Relaxed structures: BaRh2Sn

In BaRh2Sn, every Rh atom was replaced by Ru or Pd. Each began in the structure of BaRh2Sn, and the atoms and the lattice relaxed within its symmetry.

BaRh2Sn (R-3m), relaxed in SCAN+rVV10 (VASP):
{"group": "R-3m", "cell": {"a": 4.551, "c": 16.649}, "sites": [["Ba", "3a", 0, 0, 0], ["Rh", "6c", 0, 0, 0.187], ["Sn", "3b", 0, 0, 0.5]]}

BaRh2Sn (R-3m), relaxed in r2SCAN+D3(BJ)-ATM (our DFT code):
{"group": "R-3m", "cell": {"a": 4.561, "c": 16.631}, "sites": [["Ba", "3a", 0, 0, 0], ["Rh", "6c", 0, 0, 0.1889], ["Sn", "3b", 0, 0, 0.5]]}

BaRh2Sn (R-3m), relaxed in AM05 (SIESTA):
{"group": "R-3m", "cell": {"a": 4.574, "c": 16.454}, "sites": [["Ba", "3a", 0, 0, 0], ["Rh", "6c", 0, 0, 0.1889], ["Sn", "3b", 0, 0, 0.5]]}

BaRu2Sn (R-3m), spin-polarized, relaxed in PBEsol (our DFT code):
{"group": "R-3m", "cell": {"a": 4.579, "c": 17.04}, "sites": [["Ba", "3a", 0, 0, 0], ["Ru", "6c", 0, 0, 0.1752], ["Sn", "3b", 0, 0, 0.5]]}

BaRu2Sn (R-3m), spin-polarized, relaxed in SCAN+rVV10 (VASP):
{"group": "R-3m", "cell": {"a": 4.577, "c": 17.361}, "sites": [["Ba", "3a", 0, 0, 0], ["Ru", "6c", 0, 0, 0.1761], ["Sn", "3b", 0, 0, 0.5]]}

BaRu2Sn (R-3m), spin-polarized, relaxed in r2SCAN+D3(BJ)-ATM (our DFT code):
{"group": "R-3m", "cell": {"a": 4.598, "c": 17.338}, "sites": [["Ba", "3a", 0, 0, 0], ["Ru", "6c", 0, 0, 0.1765], ["Sn", "3b", 0, 0, 0.5]]}

BaRu2Sn (R-3m), spin-polarized, relaxed in HSE06 (our DFT code):
{"group": "R-3m", "cell": {"a": 4.595, "c": 17.473}, "sites": [["Ba", "3a", 0, 0, 0], ["Ru", "6c", 0, 0, 0.1753], ["Sn", "3b", 0, 0, 0.5]]}

BaPd2Sn (R-3m), relaxed in PBEsol (our DFT code):
{"group": "R-3m", "cell": {"a": 4.596, "c": 16.461}, "sites": [["Ba", "3a", 0, 0, 0], ["Pd", "6c", 0, 0, 0.1954], ["Sn", "3b", 0, 0, 0.5]]}

BaPd2Sn (R-3m), relaxed in SCAN+rVV10 (VASP):
{"group": "R-3m", "cell": {"a": 4.602, "c": 16.633}, "sites": [["Ba", "3a", 0, 0, 0], ["Pd", "6c", 0, 0, 0.1947], ["Sn", "3b", 0, 0, 0.5]]}

BaPd2Sn (R-3m), relaxed in r2SCAN+D3(BJ)-ATM (our DFT code):
{"group": "R-3m", "cell": {"a": 4.617, "c": 16.62}, "sites": [["Ba", "3a", 0, 0, 0], ["Pd", "6c", 0, 0, 0.1955], ["Sn", "3b", 0, 0, 0.5]]}

BaPd2Sn (R-3m), relaxed in HSE06 (our DFT code):
{"group": "R-3m", "cell": {"a": 4.642, "c": 16.758}, "sites": [["Ba", "3a", 0, 0, 0], ["Pd", "6c", 0, 0, 0.1942], ["Sn", "3b", 0, 0, 0.5]]}

BaPd2Sn (R-3m), relaxed in AM05 (SIESTA):
{"group": "R-3m", "cell": {"a": 4.623, "c": 16.471}, "sites": [["Ba", "3a", 0, 0, 0], ["Pd", "6c", 0, 0, 0.195], ["Sn", "3b", 0, 0, 0.5]]}

BaPd2Sn (R-3m), held on the lattice of BaRh2Sn, relaxed in r2SCAN (our DFT code):
{"group": "R-3m", "cell": {"a": 4.575, "c": 16.774}, "sites": [["Ba", "3a", 0, 0, 0], ["Pd", "6c", 0, 0, 0.1966], ["Sn", "3b", 0, 0, 0.5]]}

BaPd2Sn (R-3m), held on the lattice of BaRh2Sn, relaxed in PBEsol (our DFT code):
{"group": "R-3m", "cell": {"a": 4.551, "c": 16.443}, "sites": [["Ba", "3a", 0, 0, 0], ["Pd", "6c", 0, 0, 0.197], ["Sn", "3b", 0, 0, 0.5]]}

BaPd2Sn (R-3m), held on the lattice of BaRh2Sn, relaxed in SCAN+rVV10 (VASP):
{"group": "R-3m", "cell": {"a": 4.551, "c": 16.648}, "sites": [["Ba", "3a", 0, 0, 0], ["Pd", "6c", 0, 0, 0.1965], ["Sn", "3b", 0, 0, 0.5]]}

BaPd2Sn (R-3m), held on the lattice of BaRh2Sn, relaxed in r2SCAN+D3(BJ)-ATM (our DFT code):
{"group": "R-3m", "cell": {"a": 4.561, "c": 16.63}, "sites": [["Ba", "3a", 0, 0, 0], ["Pd", "6c", 0, 0, 0.1973], ["Sn", "3b", 0, 0, 0.5]]}

BaPd2Sn (R-3m), held on the lattice of BaRh2Sn, relaxed in HSE06 (our DFT code):
{"group": "R-3m", "cell": {"a": 4.539, "c": 16.616}, "sites": [["Ba", "3a", 0, 0, 0], ["Pd", "6c", 0, 0, 0.1978], ["Sn", "3b", 0, 0, 0.5]]}
